ScTi3Ru4 (Im-3m)

ScTi3Ru4 was derived from ScRu (Pm-3m) by replacing 75% of the Sc by Ti in an ordered pattern.

PBEsol: plane-wave DFT (VASP), gave the structure
PET-OMAD-S: machine-learned potential, relaxed for itself

Computing times, on virtual CPUs of a shared server
Method | k-points | One run
PBEsol (VASP) | 8×8×8 | 87 s on 1 CPU
PET-OMAD-S | n/a | under 1 s on 1 CPU
One run is the wall time to compute the 8-atom cell from scratch, at fixed geometry with those k-points, plus any analysis of its bands, orbitals and charges, which differs between methods.

The thermal expansion is from quasi-harmonic theory to first order, for the perfect crystal. Against 85 measured crystals, PBEsol's mean coefficient was typically 8% off in insulators and 12% in metals, mostly too low, and one time in ten a quarter off or more. The phonons were computed in supercells, with k-meshes of their own and a smearing of 0.3 eV. The learned potential's expansion is only a rough guide: typically 10% off PBEsol's, and at times a third or more. A metal's electrons add a small part, which the learned potential leaves out. The heat capacity is that of harmonic phonons and any free electrons at the static lattice, with the work of expansion. Against 97 measured crystals, PBEsol's heat capacity was typically 1.5% off, and one time in ten 5% or more.

The crystal is cubic (Im-3m). Its primitive cell in extended XYZ format, in Å:
8
Lattice="3.073 3.073 3.073 -3.073 3.073 -3.073 -3.073 -3.073 3.073" pbc="T T T"
Ti 1.537 1.537 1.537
Ti -1.537 -1.537 1.537
Ti -1.537 1.537 -1.537
Sc -1.537 1.537 1.537
Ru 0 0 0
Ru -3.073 0 0
Ru 0 0 3.073
Ru 0 3.073 0

Formation energy (eV/atom): PBEsol gives −0.693, PET-OMAD-S gives −0.700
Volume per atom (Å³): PBEsol gives 14.51, PET-OMAD-S gives 14.46
Mean linear thermal expansion coefficient at 300 K (10⁻⁶/K): PBEsol gives 7.09, PET-OMAD-S gives 8.05
Heat capacity at constant pressure at 300 K (J/(K·mol of atoms)): PBEsol gives 23.2, PET-OMAD-S gives 23.1

It has no band gap in PBEsol.

At 0 K, PBEsol finds no imaginary vibration at the zone centre.